Computed properties of Y2Sc2HfZrO10 (Cm)

Y2Sc2HfZrO10 was derived from Y4HfZrO10 (Amm2; itself made from La2HfO5 by substitution) by replacing 50% of the Y by Sc in an ordered pattern.

Structure relaxed by r2SCAN in the program VASP. Also run on that structure: the hybrid HSE06 (VASP). Relaxed separately: PBE (VASP).

Computing times, on virtual CPUs of a shared server
Method | k-points | One run
r2SCAN (VASP) | 2×6×6 | 3.1 min on 6 CPUs
PBE (VASP) | 2×6×6 | 4 min on 2 CPUs
HSE06 (VASP) | 1×4×4 | 8.1 min on 12 CPUs
One run is the wall time to compute the 16-atom cell from scratch, at fixed geometry with those k-points, plus any analysis of its bands, orbitals and charges, which differs between methods.

The crystal is monoclinic (Cm). Its primitive cell in extended XYZ format, in Å:
16
Lattice="0 0.0054 -10.6423 -2.0118 5.4228 -0.0027 2.0118 5.4228 -0.0027" pbc="T T T"
O 0 10.439 -3.981
O 0 7.669 -7.119
O 0 10.236 -6.816
O 0 7.617 -3.515
O 0 8.035 -10.571
O 0 2.767 -5.249
O 0 0.421 -9.319
O 0 0.625 -1.474
O 0 3.242 -8.879
O 0 3.192 -1.744
Sc 0 9.305 -8.666
Sc 0 1.551 -3.314
Y 0 9.384 -1.953
Y 0 1.472 -7.303
Zr 0 8.893 -5.301
Hf 0 1.965 -10.62

Y has 6 O at 2.14 to 2.44 Å; Hf has 6 O at 2.00 to 2.16 Å; Zr has 6 O at 2.02 to 2.20 Å.

At 0 K, the machine-learned potential SevenNet-0 finds no imaginary vibration in a supercell of 64 atoms. Its r2SCAN energy of mixing from Y4HfZrO10 and Sc4HfZrO10 in the Amm2 structure is +16 meV/atom.

Method | Band gap (eV) | Formation energy (eV/atom) | Volume per atom (Å³) | Harmonic-mean hole mass (m_e)
r2SCAN | 5.10 | −3.861 | 14.51 | 1.79
HSE06 | 6.19 | n/a | n/a | n/a
PBE | 4.55 | −3.549 | 14.74 | 1.77

In r2SCAN the gap is indirect; the valence edge is mainly O p. TASK in the program GPAW has no result, as it didn't converge within the allowed steps.